Relaxed structures: CuBS2

A uniaxial stress strained CuBS2 along [110]. Positive strain is tensile. The atoms and the rest of the lattice relaxed, so that the only stress is the imposed one.

CuBS2 (I-42d), relaxed in vdW-DF (SIESTA):
{"group": "I-42d", "cell": {"a": 5.178, "c": 9.147}, "sites": [["B", "4b", 0, 0, 0.5], ["Cu", "4a", 0, 0, 0], ["S", "8d", 0.1911, 0.75, 0.625]]}

CuBS2 (I-42d), -1% uniaxial strain along [110], relaxed in r2SCAN (our DFT code):
{"group": "Fdd2", "cell": {"a": 6.983, "b": 7.051, "c": 9.091}, "sites": [["B", "8a", 0, 0, 0.5], ["Cu", "8a", 0, 0, 0.0007], ["S", "16b", 0.0259, 0.2235, 0.6247]]}

CuBS2 (I-42d), -1% uniaxial strain along [110], relaxed in PBEsol (our DFT code):
{"group": "Fdd2", "cell": {"a": 6.916, "b": 6.984, "c": 9.072}, "sites": [["B", "8a", 0, 0, 0.5], ["Cu", "8a", 0, 0, 0.0007], ["S", "16b", 0.0252, 0.2243, 0.6246]]}

CuBS2 (I-42d), -1% uniaxial strain along [110], relaxed in LDA (GPAW):
{"group": "Fdd2", "cell": {"a": 6.858, "b": 6.926, "c": 9.025}, "sites": [["B", "8a", 0, 0, 0.5], ["Cu", "8a", 0, 0, 0.0008], ["S", "16b", 0.0249, 0.2246, 0.6246]]}

CuBS2 (I-42d), -1% uniaxial strain along [110], relaxed in vdW-DF (SIESTA):
{"group": "Fdd2", "cell": {"a": 7.251, "b": 7.322, "c": 9.197}, "sites": [["B", "8a", 0, 0, 0.4999], ["Cu", "8a", 0, 0, 0.0008], ["S", "16b", 0.0289, 0.2205, 0.6246]]}

CuBS2 (I-42d), -0.5% uniaxial strain along [110], relaxed in r2SCAN (our DFT code):
{"group": "Fdd2", "cell": {"a": 7.018, "b": 7.052, "c": 9.067}, "sites": [["B", "8a", 0, 0, 0.5], ["Cu", "8a", 0, 0, 0.0003], ["S", "16b", 0.0262, 0.2235, 0.6248]]}

CuBS2 (I-42d), -0.5% uniaxial strain along [110], relaxed in PBEsol (our DFT code):
{"group": "Fdd2", "cell": {"a": 6.95, "b": 6.985, "c": 9.048}, "sites": [["B", "8a", 0, 0, 0.5], ["Cu", "8a", 0, 0, 0.0003], ["S", "16b", 0.0254, 0.2244, 0.6248]]}

CuBS2 (I-42d), -0.5% uniaxial strain along [110], relaxed in LDA (GPAW):
{"group": "Fdd2", "cell": {"a": 6.892, "b": 6.927, "c": 9.0}, "sites": [["B", "8a", 0, 0, 0.5], ["Cu", "8a", 0, 0, 0.0004], ["S", "16b", 0.0251, 0.2246, 0.6248]]}

CuBS2 (I-42d), -0.5% uniaxial strain along [110], relaxed in vdW-DF (SIESTA):
{"group": "Fdd2", "cell": {"a": 7.287, "b": 7.322, "c": 9.173}, "sites": [["B", "8a", 0, 0, 0.5001], ["Cu", "8a", 0, 0, 0.0002], ["S", "16b", 0.0292, 0.2206, 0.6249]]}

CuBS2 (I-42d), +0.5% uniaxial strain along [110], relaxed in r2SCAN (our DFT code):
{"group": "Fdd2", "cell": {"a": 7.054, "b": 7.088, "c": 9.019}, "sites": [["B", "8a", 0, 0, 0.75], ["Cu", "8a", 0, 0, 0.2503], ["S", "16b", 0.0265, 0.2233, 0.8749]]}

CuBS2 (I-42d), +0.5% uniaxial strain along [110], relaxed in PBEsol (our DFT code):
{"group": "Fdd2", "cell": {"a": 6.986, "b": 7.02, "c": 8.998}, "sites": [["B", "8a", 0, 0, 0.75], ["Cu", "8a", 0, 0, 0.2503], ["S", "16b", 0.0256, 0.2242, 0.8748]]}

CuBS2 (I-42d), +0.5% uniaxial strain along [110], relaxed in LDA (GPAW):
{"group": "Fdd2", "cell": {"a": 6.928, "b": 6.961, "c": 8.95}, "sites": [["B", "8a", 0, 0, 0.75], ["Cu", "8a", 0, 0, 0.2503], ["S", "16b", 0.0253, 0.2245, 0.8748]]}

CuBS2 (I-42d), +0.5% uniaxial strain along [110], relaxed in vdW-DF (SIESTA):
{"group": "Fdd2", "cell": {"a": 7.325, "b": 7.36, "c": 9.121}, "sites": [["B", "8a", 0, 0, 0.7501], ["Cu", "8a", 0, 0, 0.2502], ["S", "16b", 0.0295, 0.2202, 0.8749]]}

CuBS2 (I-42d), +1% uniaxial strain along [110], relaxed in r2SCAN (our DFT code):
{"group": "Fdd2", "cell": {"a": 7.056, "b": 7.124, "c": 8.994}, "sites": [["B", "8a", 0, 0, 0.75], ["Cu", "8a", 0, 0, 0.2505], ["S", "16b", 0.0265, 0.223, 0.8747]]}

CuBS2 (I-42d), +1% uniaxial strain along [110], relaxed in PBEsol (our DFT code):
{"group": "Fdd2", "cell": {"a": 6.988, "b": 7.055, "c": 8.973}, "sites": [["B", "8a", 0, 0, 0.7501], ["Cu", "8a", 0, 0, 0.2506], ["S", "16b", 0.0256, 0.2239, 0.8747]]}

CuBS2 (I-42d), +1% uniaxial strain along [110], relaxed in LDA (GPAW):
{"group": "Fdd2", "cell": {"a": 6.929, "b": 6.996, "c": 8.925}, "sites": [["B", "8a", 0, 0, 0.7501], ["Cu", "8a", 0, 0, 0.2506], ["S", "16b", 0.0253, 0.2242, 0.8746]]}

CuBS2 (I-42d), +1% uniaxial strain along [110], relaxed in vdW-DF (SIESTA):
{"group": "Fdd2", "cell": {"a": 7.325, "b": 7.397, "c": 9.096}, "sites": [["B", "8a", 0, 0, 0.7499], ["Cu", "8a", 0, 0, 0.2508], ["S", "16b", 0.0295, 0.2199, 0.8747]]}

CuBS2 (I-42d), +1% uniaxial strain along [110], other dimensions held, relaxed in r2SCAN (our DFT code):
{"group": "Fdd2", "cell": {"a": 7.053, "b": 7.124, "c": 9.043}, "sites": [["B", "8a", 0, 0, 0.75], ["Cu", "8a", 0, 0, 0.2506], ["S", "16b", 0.0265, 0.223, 0.8747]]}

CuBS2 (I-42d), +1% uniaxial strain along [110], other dimensions held, relaxed in PBEsol (our DFT code):
{"group": "Fdd2", "cell": {"a": 6.985, "b": 7.055, "c": 9.023}, "sites": [["B", "8a", 0, 0, 0.7501], ["Cu", "8a", 0, 0, 0.2506], ["S", "16b", 0.0256, 0.224, 0.8747]]}

CuBS2 (I-42d), +1% uniaxial strain along [110], other dimensions held, relaxed in LDA (GPAW):
{"group": "Fdd2", "cell": {"a": 6.927, "b": 6.996, "c": 8.975}, "sites": [["B", "8a", 0, 0, 0.7501], ["Cu", "8a", 0, 0, 0.2507], ["S", "16b", 0.0253, 0.2243, 0.8746]]}

CuBS2 (I-42d), +1% uniaxial strain along [110], other dimensions held, relaxed in vdW-DF (SIESTA):
{"group": "Fdd2", "cell": {"a": 7.324, "b": 7.397, "c": 9.147}, "sites": [["B", "8a", 0, 0, 0.7499], ["Cu", "8a", 0, 0, 0.2508], ["S", "16b", 0.0295, 0.2199, 0.8747]]}
